Relaxed structures: SnGe7

One point defect at a time was put into SnGe7: Ge vacancy (site 2 of 5); Ge-on-Sn antisite. The perfect cell has 32 atoms. Its lattice was held, and the atoms relaxed.

A neutral Ge vacancy (site 2 of 5) in SnGe7 (C2/m), 32-atom cell, relaxed in r2SCAN:
31
Lattice="0 -8.1957 0 -4.732 4.0979 -6.6843 9.4655 4.0979 -6.6854" pbc="T T T"
Ge 2.586 1.928 -10.432
Sn 5.89 4.098 -10.416
Ge 2.586 6.267 -10.432
Ge 1.331 0 -9.573
Sn 1.25 4.098 -9.614
Ge 4.935 -1.784 -9.549
Ge 4.935 1.784 -9.549
Ge 8.191 0 -7.179
Ge -2.364 -2.066 -7.115
Ge 4.788 -2.035 -7.067
Ge 1.266 0 -7.103
Ge 4.788 2.035 -7.067
Ge -2.364 2.066 -7.115
Ge 8.403 4.098 -7.053
Ge 1.163 4.098 -6.991
Ge 3.561 -4.098 -6.371
Ge -3.584 0 -6.423
Ge 0.004 -1.995 -6.273
Ge 0.004 1.995 -6.273
Ge 7.164 -2.083 -6.237
Ge 3.583 0 -6.22
Ge 7.164 2.083 -6.237
Ge -3.415 -4.098 -6.103
Ge -0.132 -2.078 -3.781
Ge 3.414 0 -3.762
Ge -0.132 2.078 -3.781
Sn 3.582 -4.098 -3.742
Sn -2.055 -4.098 -3.248
Ge 2.221 -6.191 -2.919
Ge 2.221 -2.005 -2.919
Ge -1.071 0 -2.892

A neutral Ge vacancy (site 2 of 5) in SnGe7 (C2/m), 32-atom cell, relaxed in PBEsol:
31
Lattice="0 -8.1889 0 -4.73 4.0945 -6.6793 9.46 4.0945 -6.6793" pbc="T T T"
Ge 2.589 1.929 -10.434
Sn 5.844 4.094 -10.378
Ge 2.589 6.26 -10.434
Ge 4.951 -1.701 -9.579
Ge 1.325 0 -9.573
Ge 4.951 1.701 -9.579
Sn 1.252 4.094 -9.606
Ge 8.2 0 -7.179
Ge -2.374 -2.077 -7.087
Ge 4.781 -2.027 -7.091
Ge 1.265 0 -7.101
Ge 4.781 2.027 -7.091
Ge -2.374 2.077 -7.087
Ge 1.158 4.094 -6.981
Ge 8.399 4.094 -7.043
Ge 3.563 -4.094 -6.382
Ge -3.578 0 -6.398
Ge 0 -1.991 -6.267
Ge 0 1.991 -6.267
Ge 7.15 -2.077 -6.243
Ge 3.584 0 -6.219
Ge 7.15 2.077 -6.243
Ge -3.433 -4.094 -6.03
Ge -0.126 -2.076 -3.773
Ge 3.421 0 -3.758
Ge -0.126 2.076 -3.773
Sn 3.576 -4.094 -3.746
Sn -2.01 -4.094 -3.241
Ge 2.22 -6.19 -2.9
Ge 2.22 -1.999 -2.9
Ge -1.088 0 -2.886

A neutral Ge-on-Sn antisite in SnGe7 (C2/m), 32-atom cell, relaxed in r2SCAN:
32
Lattice="0 -8.1957 0 -4.732 4.0979 -6.6843 9.4655 4.0979 -6.6854" pbc="T T T"
Ge 2.432 1.962 -10.483
Sn 5.914 4.098 -10.452
Ge 2.432 6.234 -10.483
Ge 5.941 0 -10.439
Ge 4.722 -1.946 -9.581
Ge 1.283 0 -9.576
Ge 4.722 1.946 -9.581
Sn 1.171 4.098 -9.619
Ge -2.369 -2.081 -7.104
Ge 4.729 -2.019 -7.103
Ge 1.198 0 -7.095
Ge 8.27 0 -7.127
Ge 4.729 2.019 -7.103
Ge -2.369 2.081 -7.104
Ge 8.31 4.098 -7.108
Ge 1.165 4.098 -7
Ge 3.563 -4.098 -6.373
Ge -3.546 0 -6.396
Ge 7.113 -2.069 -6.292
Ge 7.113 2.069 -6.292
Ge -3.552 -4.098 -6.23
Ge -0.006 -2.033 -6.24
Ge 3.526 0 -6.249
Ge -0.006 2.033 -6.24
Sn 3.562 -4.098 -3.757
Ge 3.422 0 -3.793
Ge -0.018 -2.045 -3.742
Ge -0.018 2.045 -3.742
Ge 2.296 -6.216 -2.896
Ge -1.192 -4.098 -2.93
Ge 2.296 -1.98 -2.896
Ge -1.097 0 -2.886

A neutral Ge-on-Sn antisite in SnGe7 (C2/m), 32-atom cell, relaxed in PBEsol:
32
Lattice="0 -8.1889 0 -4.73 4.0945 -6.6793 9.46 4.0945 -6.6793" pbc="T T T"
Ge 2.43 1.961 -10.476
Ge 2.43 6.228 -10.476
Ge 5.94 0 -10.432
Sn 5.91 4.094 -10.444
Ge 4.719 -1.944 -9.572
Ge 1.281 0 -9.567
Ge 4.719 1.944 -9.572
Sn 1.169 4.094 -9.61
Ge -2.367 -2.079 -7.097
Ge 4.727 -2.017 -7.096
Ge 1.196 0 -7.088
Ge 8.264 0 -7.119
Ge 4.727 2.017 -7.096
Ge -2.367 2.079 -7.097
Ge 8.305 4.094 -7.101
Ge 1.163 4.094 -6.993
Ge 3.56 -4.094 -6.37
Ge -3.545 0 -6.393
Ge 7.108 -2.066 -6.288
Ge 7.108 2.066 -6.288
Ge -3.552 -4.094 -6.225
Ge -0.007 -2.03 -6.236
Ge 3.524 0 -6.245
Ge -0.007 2.03 -6.236
Sn 3.56 -4.094 -3.754
Ge 3.42 0 -3.79
Ge -0.019 -2.045 -3.741
Ge -0.019 2.045 -3.741
Ge 2.294 -6.21 -2.893
Ge -1.191 -4.094 -2.927
Ge 2.294 -1.979 -2.893
Ge -1.096 0 -2.884
